Relaxed structures: SrRhGe3

In SrRhGe3 at 5 GPa, every Rh atom was replaced by Pd or Pt. Each began in the structure of SrRhGe3, and the atoms and the lattice relaxed at 5 GPa within its symmetry.

SrRhGe3 (I4mm), at 5 GPa, relaxed in N12 (VASP):
{"group": "I4mm", "cell": {"a": 4.314, "c": 9.947}, "sites": [["Ge", "2a", 0, 0, 0.4074], ["Ge", "4b", 0, 0.5, 0.2545], ["Rh", "2a", 0, 0, 0.6459], ["Sr", "2a", 0, 0, 0.0001]]}

SrRhGe3 (I4mm), at 5 GPa, relaxed in LDA (GPAW):
{"group": "I4mm", "cell": {"a": 4.314, "c": 9.868}, "sites": [["Ge", "2a", 0, 0, 0.4086], ["Ge", "4b", 0, 0.5, 0.2537], ["Rh", "2a", 0, 0, 0.647], ["Sr", "2a", 0, 0, 0.9993]]}

SrRhGe3 (I4mm), at 5 GPa, relaxed in HSE12 (our DFT code):
{"group": "I4mm", "cell": {"a": 4.354, "c": 9.992}, "sites": [["Ge", "2a", 0, 0, 0.4101], ["Ge", "4b", 0, 0.5, 0.2527], ["Rh", "2a", 0, 0, 0.6478], ["Sr", "2a", 0, 0, 0.9991]]}

SrRhGe3 (I4mm), at 5 GPa, relaxed in vdW-DF-cx (SIESTA):
{"group": "I4mm", "cell": {"a": 4.392, "c": 9.999}, "sites": [["Ge", "2a", 0, 0, 0.4075], ["Ge", "4b", 0, 0.5, 0.2539], ["Rh", "2a", 0, 0, 0.6464], ["Sr", "2a", 0, 0, 0.0007]]}

SrPdGe3 (I4mm), at 5 GPa, relaxed in r2SCAN (our DFT code):
{"group": "I4mm", "cell": {"a": 4.402, "c": 10.094}, "sites": [["Ge", "2a", 0, 0, 0.4016], ["Ge", "4b", 0, 0.5, 0.257], ["Pd", "2a", 0, 0, 0.6444], ["Sr", "2a", 0, 0, 0.0023]]}

SrPdGe3 (I4mm), at 5 GPa, relaxed in PBEsol (our DFT code):
{"group": "I4mm", "cell": {"a": 4.37, "c": 10.03}, "sites": [["Ge", "2a", 0, 0, 0.4027], ["Ge", "4b", 0, 0.5, 0.257], ["Pd", "2a", 0, 0, 0.6441], ["Sr", "2a", 0, 0, 0.0015]]}

SrPdGe3 (I4mm), at 5 GPa, relaxed in HSE06 (our DFT code):
{"group": "I4mm", "cell": {"a": 4.386, "c": 10.146}, "sites": [["Ge", "2a", 0, 0, 0.4023], ["Ge", "4b", 0, 0.5, 0.2571], ["Pd", "2a", 0, 0, 0.6436], ["Sr", "2a", 0, 0, 0.0022]]}

SrPtGe3 (I4mm), at 5 GPa, relaxed in r2SCAN (our DFT code):
{"group": "I4mm", "cell": {"a": 4.431, "c": 9.98}, "sites": [["Ge", "2a", 0, 0, 0.4016], ["Ge", "4b", 0, 0.5, 0.257], ["Pt", "2a", 0, 0, 0.6457], ["Sr", "2a", 0, 0, 0.001]]}

SrPtGe3 (I4mm), at 5 GPa, relaxed in PBEsol (our DFT code):
{"group": "I4mm", "cell": {"a": 4.401, "c": 9.94}, "sites": [["Ge", "2a", 0, 0, 0.4019], ["Ge", "4b", 0, 0.5, 0.2573], ["Pt", "2a", 0, 0, 0.6451], ["Sr", "2a", 0, 0, 0.0007]]}

SrPtGe3 (I4mm), at 5 GPa, relaxed in N12 (VASP):
{"group": "I4mm", "cell": {"a": 4.373, "c": 9.928}, "sites": [["Ge", "2a", 0, 0, 0.4013], ["Ge", "4b", 0, 0.5, 0.2581], ["Pt", "2a", 0, 0, 0.6439], ["Sr", "2a", 0, 0, 0.0009]]}

SrPtGe3 (I4mm), at 5 GPa, relaxed in LDA (GPAW):
{"group": "I4mm", "cell": {"a": 4.372, "c": 9.854}, "sites": [["Ge", "2a", 0, 0, 0.4019], ["Ge", "4b", 0, 0.5, 0.2573], ["Pt", "2a", 0, 0, 0.6453], ["Sr", "2a", 0, 0, 0.0006]]}

SrPtGe3 (I4mm), at 5 GPa, relaxed in r2SCAN+SOC (our DFT code):
{"group": "I4mm", "cell": {"a": 4.43, "c": 9.964}, "sites": [["Ge", "2a", 0, 0, 0.4017], ["Ge", "4b", 0, 0.5, 0.2569], ["Pt", "2a", 0, 0, 0.6459], ["Sr", "2a", 0, 0, 0.0009]]}

SrPtGe3 (I4mm), at 5 GPa, relaxed in HSE06 (our DFT code):
{"group": "I4mm", "cell": {"a": 4.411, "c": 10.039}, "sites": [["Ge", "2a", 0, 0, 0.4028], ["Ge", "4b", 0, 0.5, 0.2571], ["Pt", "2a", 0, 0, 0.645], ["Sr", "2a", 0, 0, 0.0003]]}

SrPtGe3 (I4mm), at 5 GPa, relaxed in HSE12 (our DFT code):
{"group": "I4mm", "cell": {"a": 4.396, "c": 10.057}, "sites": [["Ge", "2a", 0, 0, 0.4033], ["Ge", "4b", 0, 0.5, 0.2572], ["Pt", "2a", 0, 0, 0.6448], ["Sr", "2a", 0, 0, 0.9998]]}

SrPtGe3 (I4mm), at 5 GPa, relaxed in vdW-DF-cx (SIESTA):
{"group": "I4mm", "cell": {"a": 4.454, "c": 9.982}, "sites": [["Ge", "2a", 0, 0, 0.4006], ["Ge", "4b", 0, 0.5, 0.2573], ["Pt", "2a", 0, 0, 0.6446], ["Sr", "2a", 0, 0, 0.0025]]}
